Relaxed structures: TiAu4

The amount of Al in TiAu4 was varied, by putting it in place of one Au atom in cells of 30, 20 and 5 atoms. In each cell the atoms and the lattice relaxed.

Al substituting for Au in TiAu4 (I4/m), 4.17% Al, relaxed in r2SCAN:
30
Lattice="-3.2139 3.2239 6.0689 3.2139 -3.2239 6.0689 6.4807 6.5007 0" pbc="T T T"
Au 0.765 1.886 1.951
Au 5.794 4.599 2.039
Ti 3.265 3.273 2.073
Ti 0.002 0.012 4.044
Au 1.279 3.945 4.029
Au 7.82 3.981 4.022
Au 2.549 1.347 4.093
Au -1.301 2.566 4.08
Au 5.127 2.574 4.08
Au 3.895 5.162 4.058
Au 1.877 -0.669 6.069
Au 4.668 0.612 6.069
Au 0.654 1.937 6.069
Au 7.162 1.954 6.069
Ti 3.204 3.262 6.069
Ti 9.638 3.258 6.069
Al -0.57 4.456 6.069
Au 5.781 4.6 6.069
Au 1.826 5.778 6.069
Au 4.549 7.161 6.069
Au 2.549 1.347 8.045
Ti 0.002 0.012 8.094
Au -1.301 2.566 8.058
Au 5.127 2.574 8.058
Au 1.279 3.945 8.109
Au 7.82 3.981 8.116
Au 3.895 5.162 8.08
Ti 3.265 3.273 10.065
Au 5.794 4.599 10.098
Au 0.765 1.886 10.187

Al substituting for Au in TiAu4 (I4/m), 4.17% Al, relaxed in PBEsol:
30
Lattice="-3.1859 3.1949 6.0305 3.1859 -3.1949 6.0305 6.4179 6.4359 0" pbc="T T T"
Au 0.744 1.872 1.951
Au 5.739 4.548 2.022
Ti 3.23 3.242 2.058
Ti 0.002 0.01 4.018
Au 5.086 2.549 4.047
Au 1.273 3.902 4.008
Au 7.734 3.932 4
Au 3.861 5.117 4.034
Au 2.53 1.326 4.057
Au -1.288 2.543 4.051
Au 1.872 -0.665 6.031
Au 4.602 0.612 6.031
Au 0.654 1.917 6.031
Au 7.087 1.928 6.031
Ti 3.181 3.227 6.031
Ti 9.545 3.224 6.031
Al -0.574 4.427 6.031
Au 5.73 4.549 6.031
Au 1.82 5.725 6.031
Au 4.507 7.096 6.031
Ti 0.002 0.01 8.043
Au 2.53 1.326 8.004
Au -1.288 2.543 8.01
Au 5.086 2.549 8.014
Au 3.861 5.117 8.027
Au 1.273 3.902 8.053
Au 7.734 3.932 8.061
Ti 3.23 3.242 10.003
Au 5.739 4.548 10.039
Au 0.744 1.872 10.11

Al substituting for Au in TiAu4 (I4/m), 4.17% Al, relaxed in HSE06:
30
Lattice="-3.2238 3.2144 6.041 3.2238 -3.2144 6.041 6.5016 6.4824 0" pbc="T T T"
Au 0.744 1.885 1.95
Au 5.813 4.588 2.026
Ti 3.275 3.247 2.056
Ti -0.003 0.017 4.022
Au 1.295 3.934 4.013
Au 7.833 3.968 4.001
Au 3.912 5.142 4.036
Au 2.559 1.34 4.075
Au -1.315 2.57 4.062
Au 5.141 2.563 4.06
Au 1.869 -0.672 6.041
Au 4.69 0.607 6.041
Au 0.654 1.929 6.041
Au 7.186 1.943 6.041
Ti 3.221 3.246 6.041
Ti 9.663 3.259 6.041
Al -0.541 4.454 6.041
Au 5.795 4.586 6.041
Au 1.875 5.767 6.041
Au 4.577 7.152 6.041
Au 2.559 1.34 8.007
Au -1.315 2.57 8.02
Au 5.141 2.563 8.022
Au 3.912 5.142 8.046
Ti -0.003 0.017 8.06
Au 1.295 3.934 8.069
Au 7.833 3.968 8.081
Ti 3.275 3.247 10.026
Au 0.744 1.885 10.132
Au 5.813 4.588 10.056

Al substituting for Au in TiAu4 (I4/m), 6.25% Al, relaxed in r2SCAN:
20
Lattice="6.3897 0.0404 4.0917 6.3897 0.0404 -4.0917 0.0403 6.4551 -4.0917" pbc="T T T"
Au 8.299 5.833 -6.171
Au 5.746 4.589 -6.114
Au 5.096 2.592 -4.092
Au 7.832 3.895 -4.092
Au 3.865 5.209 -4.092
Au 10.301 5.219 -4.092
Ti 12.773 6.508 -4.092
Au 7.127 1.923 -2.13
Ti 3.221 3.281 -2.114
Au 5.746 4.589 -2.07
Au 4.486 0.749 -2.034
Ti 9.61 3.321 -1.978
Au 8.299 5.833 -2.012
Ti 6.381 0.052 0
Al 2.631 1.263 0
Au 8.899 1.381 0
Au 5.009 2.57 0
Au 7.653 3.921 0
Au 4.486 0.749 2.034
Au 7.127 1.923 2.13

Al substituting for Au in TiAu4 (I4/m), 6.25% Al, relaxed in PBEsol:
20
Lattice="6.343 0.0368 4.0578 6.343 0.0368 -4.0578 0.0367 6.3965 -4.0578" pbc="T T T"
Au 5.706 4.539 -6.068
Au 8.24 5.782 -6.119
Au 5.067 2.565 -4.058
Au 7.753 3.856 -4.058
Au 3.841 5.157 -4.058
Au 10.215 5.158 -4.058
Ti 12.674 6.445 -4.058
Au 7.063 1.908 -2.092
Ti 3.195 3.252 -2.096
Au 4.451 0.73 -2.018
Ti 9.538 3.289 -1.962
Au 5.706 4.539 -2.048
Au 8.24 5.782 -1.997
Ti 6.339 0.044 0
Al 2.599 1.261 0
Au 8.843 1.36 0
Au 4.982 2.541 0
Au 7.604 3.89 0
Au 4.451 0.73 2.018
Au 7.063 1.908 2.092

Al substituting for Au in TiAu4 (I4/m), 6.25% Al, relaxed in HSE06:
20
Lattice="6.3596 0.033 4.1075 6.3596 0.033 -4.1075 0.0328 6.4377 -4.1075" pbc="T T T"
Au 8.261 5.813 -6.181
Au 5.715 4.572 -6.141
Au 5.07 2.582 -4.108
Au 7.784 3.859 -4.108
Au 3.843 5.185 -4.108
Au 10.25 5.184 -4.108
Ti 12.713 6.492 -4.108
Au 7.081 1.916 -2.116
Ti 3.198 3.262 -2.117
Au 5.715 4.572 -2.074
Au 4.462 0.738 -2.047
Ti 9.558 3.295 -1.99
Au 8.261 5.813 -2.034
Ti 6.347 0.039 0
Al 2.617 1.248 0
Au 8.854 1.375 0
Au 4.989 2.547 0
Au 7.617 3.926 0
Au 4.462 0.738 2.047
Au 7.081 1.916 2.116

Al substituting for Au in TiAu4 (I4/m), 25% Al, relaxed in r2SCAN:
5
Lattice="0 0 -4.5601 -2.9512 -3.8022 -2.2801 -2.3385 3.1824 -2.2801" pbc="T T T"
Au -3.89 -1.225 -6.84
Au -2.149 -1.579 -4.56
Ti -5.215 -0.565 -4.56
Al -2.993 1.068 -4.56
Au -1.622 0.442 -2.28

Al substituting for Au in TiAu4 (I4/m), 25% Al, relaxed in PBEsol:
5
Lattice="0 0 -4.5314 -2.9304 -3.7767 -2.2657 -2.3236 3.1623 -2.2657" pbc="T T T"
Au -3.851 -1.206 -6.797
Au -2.153 -1.582 -4.531
Ti -5.18 -0.56 -4.531
Al -2.969 1.065 -4.531
Au -1.61 0.44 -2.266

Al substituting for Au in TiAu4 (I4/m), 25% Al, relaxed in HSE06:
5
Lattice="0 0 -4.5735 -2.9229 -3.7862 -2.2867 -2.3453 3.1917 -2.2867" pbc="T T T"
Au -3.865 -1.201 -6.86
Au -2.139 -1.572 -4.573
Ti -5.195 -0.541 -4.573
Al -3.004 1.069 -4.573
Au -1.602 0.461 -2.287
